Relaxed structures: TaS2

In TaS2, one Ta atom in 8 was replaced by Cu, Ru or Au. All runs used one cell of 24 atoms, in which the atoms and the lattice relaxed.

Cu substituting for Ta in TaS2 (R-3m), 1 in 8, relaxed in rVV10:
24
Lattice="6.8929 -0.0023 -0.0031 3.4444 5.966 0.0166 -3.4519 -1.9468 11.8589" pbc="T T T"
S 5.165 4.984 1.428
S 8.614 5.049 1.434
S 3.42 1.998 1.494
S 6.915 1.995 1.484
Ta 5.175 2.87 2.767
Ta -0.005 -0.12 3
Ta 3.457 -0.117 2.989
Cu 1.708 3.268 3.022
S 1.723 1.1 4.257
S 5.17 1.016 4.429
S 3.534 4.006 4.468
S 6.793 4.011 4.47
S -0.011 0.023 7.402
S 3.435 0.022 7.4
S 1.711 3.006 7.412
S 5.157 3.003 7.413
Ta 1.713 1.007 8.924
Ta 5.159 1.011 8.935
Ta 3.44 3.997 8.936
Ta 6.876 3.996 8.935
S -1.732 -0.981 10.446
S 1.714 -0.98 10.448
S -0.01 2.001 10.455
S 3.436 2 10.454

Ru substituting for Ta in TaS2 (R-3m), 1 in 8, relaxed in rVV10:
24
Lattice="6.7931 -0.0081 -0.0282 3.3895 5.8917 0.0033 -3.4528 -1.9195 12.0209" pbc="T T T"
S 8.426 4.998 1.31
S 5.081 4.848 1.448
S 6.845 1.936 1.455
S 3.283 2.064 1.666
Ta -0.09 -0.221 2.983
Ta 3.43 -0.104 2.967
Ta 5.294 2.89 2.972
Ru 1.513 3.216 2.984
S 1.633 1.099 4.291
S 5.117 0.922 4.491
S 3.349 3.833 4.486
S 6.712 3.987 4.623
S -0.067 0.048 7.507
S 3.328 0.046 7.498
S 1.624 3.001 7.509
S 5.025 2.992 7.506
Ta 1.634 1.035 9.04
Ta 5.034 1.022 9.04
Ta 6.73 3.971 9.048
Ta 3.328 3.973 9.052
S -1.745 -0.936 10.607
S 1.643 -0.932 10.585
S -0.054 2.004 10.605
S 3.34 2 10.587

Ru substituting for Ta in TaS2 (R-3m), 1 in 8, relaxed in r2SCAN+rVV10:
24
Lattice="6.7128 -0.0085 -0.0208 3.3491 5.8207 0.0053 -3.3988 -1.8997 12.019" pbc="T T T"
S 8.329 4.931 1.345
S 6.77 1.912 1.49
S 5.03 4.782 1.476
S 3.243 2.041 1.69
Ta -0.083 -0.213 2.979
Ta 3.389 -0.098 2.972
Ta 5.227 2.854 2.984
Ru 1.498 3.177 2.987
S 1.615 1.092 4.275
S 5.06 0.904 4.477
S 3.31 3.787 4.465
S 6.637 3.938 4.604
S -0.055 0.044 7.528
S 3.3 0.042 7.523
S 1.617 2.96 7.532
S 4.977 2.952 7.53
Ta 1.626 1.017 9.044
Ta 4.985 1.007 9.045
Ta 3.3 3.922 9.054
Ta 6.659 3.92 9.052
S -1.716 -0.928 10.583
S 1.633 -0.926 10.567
S -0.045 1.979 10.582
S 3.309 1.975 10.568

Au substituting for Ta in TaS2 (R-3m), 1 in 8, relaxed in rVV10:
24
Lattice="6.9493 0.0458 0.05 3.5144 5.9762 0.0457 -3.3895 -1.9602 11.918" pbc="T T T"
S 3.585 1.919 1.355
S 5.176 4.982 1.462
S 8.638 5.022 1.506
S 6.911 1.986 1.578
Ta -0.138 -0.072 2.853
Ta 3.351 0.108 2.956
Ta 5.17 2.985 2.96
Au 2.148 3.072 3.197
S 6.985 3.984 4.375
S 1.657 0.935 4.454
S 5.111 0.987 4.464
S 3.866 4.218 4.682
S 0.084 0.062 7.488
S 3.563 0.082 7.5
S 1.848 3.046 7.499
S 5.324 3.065 7.529
Ta 1.813 1.044 9.012
Ta 3.577 4.04 9.039
Ta 5.286 1.073 9.051
Ta 7.042 4.063 9.054
S -1.696 -0.971 10.501
S 1.78 -0.95 10.527
S 0.062 2.022 10.522
S 3.535 2.04 10.55

Au substituting for Ta in TaS2 (R-3m), 1 in 8, relaxed in r2SCAN+rVV10:
24
Lattice="6.8578 0.0512 0.0498 3.4732 5.9012 0.0453 -3.3469 -1.9381 11.9274" pbc="T T T"
S 3.514 1.921 1.397
S 5.114 4.923 1.485
S 8.54 4.954 1.538
S 6.811 1.963 1.584
Ta -0.116 -0.059 2.879
Ta 3.325 0.093 2.948
Ta 5.112 2.951 2.966
Au 2.105 3.048 3.171
S 1.645 0.956 4.423
S 6.912 3.928 4.363
S 5.041 0.981 4.451
S 3.815 4.163 4.664
S 0.084 0.056 7.511
S 3.514 0.078 7.527
S 1.825 3.003 7.526
S 5.254 3.026 7.554
Ta 1.787 1.028 9.021
Ta 3.529 3.986 9.044
Ta 5.215 1.058 9.054
Ta 6.951 4.011 9.064
S -1.677 -0.964 10.489
S 1.751 -0.941 10.517
S 0.06 1.99 10.511
S 3.488 2.012 10.537
